Orthorhombic Rb2Co2As2O7 from first principles

The starting structure is that of Cs2Al2As2O7 (Imm2), with Al replaced by Co, and Cs replaced by Rb.

VASP relaxed the atoms and the lattice in PBE+U, with PBE PAW potentials (O, Co, As, Rb_sv), a 520 eV cutoff, Gaussian smearing of 0.05 eV, U = 3.32 eV on Co d and 5×5×5 k-points along the computed cell's own vectors. r2SCAN was run once at that geometry, with no U, from the same starting spins. The spins are collinear and spin–orbit coupling is left out, so no moment has an orbital part. An atom's moment is the part within a sphere round it, so the atoms' moments needn't add up to the cell's. In a test, such moments on V to Ni lay typically 0.2 to 0.4 μB from measured ordered moments. In a test, a search of spin orders like the one below ended with antiparallel spins for three in four known antiferromagnets, and with parallel ones for seven in eight ferromagnets.

Computing times, on virtual CPUs of a shared server
Method | k-points | Work | Runs | Total CPU time
PBE+U (VASP) | 5×5×5 | 1 cell of 13 atoms, relaxed | 29 | 25 h
r2SCAN (VASP) | 5×5×5 | 1 cell of 13 atoms, fixed geometry | 1 | 62 min
A total includes any relaxation, mostly from another method's geometry, and further runs for band edges, spin states, other properties or references, whose cells and meshes can differ.

The PBE+U formation energy is against the pure elements, each relaxed by the same method but with no U on Co. It includes the fitted corrections of Wang et al. (2021) that the Materials Project uses: −0.687 eV for each O and −1.638 eV for each Co. In a test on known compounds, such values lay typically 0.05 eV per atom from measured enthalpies, and over 0.18 in one case of ten. It doesn't show whether the crystal is stable against other compounds.

Property | Method and value
Net spin moment of the 13-atom cell | PBE+U gives 0.00 μB, r2SCAN gives 0.00 μB
Formation energy | PBE+U gives −1.643 eV/atom
Volume | PBE+U gives 19.63 Å³ per atom

In PBE+U the state given has antiparallel spins that cancel, and a gap at the computed k-points. Its spins started with sizes of 4 μB on Co. The crystal was first relaxed from a start with parallel spins, and two other patterns of signs were then tried at that geometry. The lower lay 178 meV per atom of Co below the first state, so it was relaxed in its turn and is the one given. The first had parallel spins, with a net moment of 8.00 μB for this cell. An order that wasn't tried may lie lower. The relaxation kept the symmetry of the atoms and their starting spins. Any distortions of under 0.02 Å were then averaged out.

The crystal is orthorhombic (Imm2). Its 13-atom cell in JSON:
{"lattice_angstrom": [[-2.826, 4.8063, 4.6975], [2.826, -4.8063, 4.6975], [2.826, 4.8063, -4.6975]], "species": ["O", "O", "O", "O", "O", "O", "O", "Co", "Co", "As", "As", "Rb", "Rb"], "fractional": [[0.2733, 0.7381, 0.0211], [0.9727, 0.9727, 0.0], [0.096, 0.2564, 0.8396], [0.2733, 0.2523, 0.5353], [0.717, 0.2523, 0.9789], [0.717, 0.7381, 0.4647], [0.4169, 0.2564, 0.1604], [0.8972, 0.0629, 0.8343], [0.2286, 0.0629, 0.1657], [0.1024, 0.3949, 0.7074], [0.6875, 0.3949, 0.2926], [0.6591, 0.6591, 0.0], [0.3285, 0.8285, 0.5]]}

Spin moments in μB, in the same order of atoms:
PBE+U: −0.11 0.00 0.18 −0.11 0.11 0.11 −0.18 2.94 −2.94 0.00 0.00 0.00 0.00
r2SCAN: −0.12 0.00 0.20 −0.12 0.12 0.12 −0.20 2.87 −2.87 0.00 0.00 0.00 0.00